Relaxed structures: HfSiC2

One point defect at a time was put into HfSiC2: C vacancy (site 2 of 6); Si vacancy (site 2 of 3). The perfect cell has 36 atoms. Its lattice was held, and the atoms relaxed.

A neutral C vacancy (site 2 of 6) in HfSiC2 (P3m1), 36-atom cell, spin-polarized, relaxed in PBEsol (VASP):
{"group": "P31m", "cell": {"a": 5.709, "c": 16.503}, "sites": [["C", "1a", 0, 0, 0.097], ["C", "2b", "1/3", "2/3", 0.0973], ["C", "2b", "1/3", "2/3", 0.6507], ["C", "3c", 0, 0.3335, 0.2818], ["C", "3c", 0, 0.334, 0.9483], ["C", "3c", 0, 0.6701, 0.7971], ["C", "3c", 0, 0.6797, 0.469], ["Hf", "1a", 0, 0, 0.5299], ["Hf", "2b", "1/3", "2/3", 0.516], ["Hf", "3c", 0, 0.3332, 0.1511], ["Hf", "3c", 0, 0.667, 0.336], ["Si", "1a", 0, 0, 0.9856], ["Si", "2b", "1/3", "2/3", 0.9858], ["Si", "3c", 0, 0.3324, 0.8336], ["Si", "3c", 0, 0.6426, 0.6825]]}

A neutral Si vacancy (site 2 of 3) in HfSiC2 (P3m1), 36-atom cell, spin-polarized, relaxed in PBEsol (VASP):
{"group": "P31m", "cell": {"a": 5.709, "c": 16.503}, "sites": [["C", "1a", 0, 0, 0.2756], ["C", "1a", 0, 0, 0.965], ["C", "2b", "1/3", "2/3", 0.2835], ["C", "2b", "1/3", "2/3", 0.9503], ["C", "3c", 0, 0.3327, 0.4662], ["C", "3c", 0, 0.4112, 0.7936], ["C", "3c", 0, 0.6578, 0.0975], ["C", "3c", 0, 0.6735, 0.6533], ["Hf", "1a", 0, 0, 0.1444], ["Hf", "2b", "1/3", "2/3", 0.1519], ["Hf", "3c", 0, 0.3295, 0.3337], ["Hf", "3c", 0, 0.667, 0.5173], ["Si", "2b", "1/3", "2/3", 0.8366], ["Si", "3c", 0, 0.3286, 0.6853], ["Si", "3c", 0, 0.6662, 0.9852]]}
